Orthorhombic NbTiAl from first principles

This crystal was built from NbVAl (Imma) by replacing V by Ti.

How was it computed?
r2SCAN: meta-GGA DFT (our DFT code), gave the structure
PBEsol: plane-wave DFT (our DFT code), relaxed for itself

Computing times, on virtual CPUs of a shared AMD EPYC server
Method | k-points | One run
r2SCAN (our DFT code) | 10×10×10 | 60 s on 1 CPU
PBEsol (our DFT code) | 10×10×10 | 33 s on 1 CPU
MS-PBEl (VASP) | 10×10×10 | not given
r2SCAN+rVV10 (VASP) | 10×10×10 | not given
HSE06 (our DFT code) | 8×8×8 | 61 s on 6 CPUs
One run is the wall time to compute the 6-atom cell from scratch, at fixed geometry with those k-points, plus any analysis of its bands, orbitals and charges, which differs between methods.

A machine-learned potential finds that this structure, once disturbed, distorts and gains at least 62 meV per atom. The plasma energy is the unscreened one, from the bands' slopes on the Fermi surface, which was sampled on a fine grid of its own, and not on the k-mesh. It is not the plasmon's energy, which is shifted by transitions between bands. Among metals that have been measured, Drude fits to optical data mostly come within 10% of such values for simple and noble metals. They are up to about 40% lower for transition metals and their compounds, and lower still for strongly correlated ones. The mean over directions is a root mean square. The product ρλ of resistivity and mean free path follows from the Fermi surface alone, which was sampled on a fine grid of its own, and not on the k-mesh. It assumes one mean free path λ for all electrons, and gives neither ρ nor λ by itself. The smaller it is, the less resistivity a thin film's or wire's surfaces add. As a guide to real films it is rough: among metals that have been measured, fits to resistivity against thickness match it for some, and are larger for most, at times tenfold. The mean over directions is a harmonic one.

Where are the atoms?
The crystal is orthorhombic, Imma (No. 74), with a = 4.960 Å, b = 5.298 Å, c = 7.687 Å. Its sites are Al 4a (0, 0, 0); Ti 4c (1/4, 1/4, 1/4); Nb 4e (0, 1/4, 0.637).

What does the calculation predict?
Method | Formation energy (eV/atom) | Volume per atom (Å³) | Drude plasma energy (mean over directions), in eV | Resistivity times mean free path, ρλ (mean over directions), in 10⁻¹⁶ Ω m²
r2SCAN | −0.192 | 16.83 | 3.92 | 11.1
PBEsol | −0.156 | 16.45 | 3.92 | 10.9

It has no band gap in r2SCAN, and the states at the Fermi level are mainly Ti d and Nb d. It has none in HSE06 either.

What is known of its stability?
At 0 K, PBEsol finds no imaginary vibration at the zone centre, though the machine-learned potential PET-OMat-S finds a vibration that is very soft or unstable.